Relaxed structures: YAlO3

In YAlO3, every Y atom was replaced by Ga, In, La or Lu. Each began in the structure of YAlO3, and the atoms and the lattice relaxed within its symmetry.

GaAlO3 (I4/mcm), unstable to distortion according to a learned potential, relaxed in PBE (VASP):
{"group": "I4/mcm", "cell": {"a": 5.356, "c": 6.8}, "sites": [["Al", "4c", 0, 0, 0], ["Ga", "4b", 0, 0.5, 0.25], ["O", "4a", 0, 0, 0.25], ["O", "8h", 0.1614, 0.3386, 0]]}

InAlO3 (I4/mcm), held on the lattice of YAlO3, relaxed in PBE (VASP):
{"group": "I4/mcm", "cell": {"a": 5.249, "c": 7.475}, "sites": [["Al", "4c", 0, 0, 0], ["In", "4b", 0, 0.5, 0.25], ["O", "4a", 0, 0, 0.25], ["O", "8h", 0.1751, 0.3249, 0]]}
